Monoclinic BiSbSe2Br2 from first principles

This crystal was built from BiSbSe2I2 (P21/m; itself made from SbSeI by substitution) by replacing I by Br.

Method
Structure relaxed by PBE+D3(BJ) in the program VASP. Also run on that structure: G0W0@PBE (VASP), GLLB-SC (GPAW) and the hybrid HSE06 (VASP).

Computing times, on virtual CPUs of a shared server
Method | k-points | One run
PBE+D3(BJ) (VASP) | 3×6×2 | not given
GLLB-SC (GPAW) | 3×6×2 | 2.4 min on 2 CPUs
HSE06 (VASP) | 2×3×1 | not given
G0W0@PBE (VASP) | 1×3×1 | not given
One run is the wall time to compute the 12-atom cell from scratch, at fixed geometry with those k-points, plus any analysis of its bands, orbitals and charges, which differs between methods.

The G0W0@PBE k-mesh misses a band edge, which was reached by a step of 0.59 eV along the PBE+D3(BJ) bands. Spin-orbit coupling is left out of the properties listed below, though the crystal holds Bi. The formation energy's elemental references include the Br2 molecule. In PBE+D3(BJ), the conduction edge lies off the points of symmetry and was only roughly located, which at times puts the electron mass 10% or more off. In PBE+D3(BJ), the valence edge lies off the points of symmetry and was only roughly located, which at times puts the hole mass 10% or more off.

Structure
Monoclinic, P21/m (No. 11), with a = 8.214 Å, b = 4.051 Å, c = 10.367 Å, β = 90.3°
Se 2e (0.179, 1/4, 0.9536), 2e (0.686, 1/4, 0.5515)
Sb 2e (0.127, 3/4, 0.1325)
Br 2e (0.023, 3/4, 0.6911), 2e (0.481, 1/4, 0.1783)
Bi 2e (0.370, 1/4, 0.6361)

Bi has 2 Br at 3.05 and 3 Se at 2.75 to 2.84 Å; Sb has 2 Br at 3.00 and 3 Se at 2.66 to 2.78 Å.

Properties
Property | Method and value
Band gap (eV) | PBE+D3(BJ) gives 1.24, G0W0@PBE gives 1.90, GLLB-SC gives 2.19, HSE06 gives 1.85
Formation energy (eV/atom) | PBE+D3(BJ) gives −0.604
Volume per atom (Å³) | PBE+D3(BJ) gives 28.75
Harmonic-mean electron mass (m_e) | PBE+D3(BJ) gives 0.295
Harmonic-mean hole mass (m_e) | PBE+D3(BJ) gives 0.68

In PBE+D3(BJ) the gap is indirect; the valence edge is mainly Se p.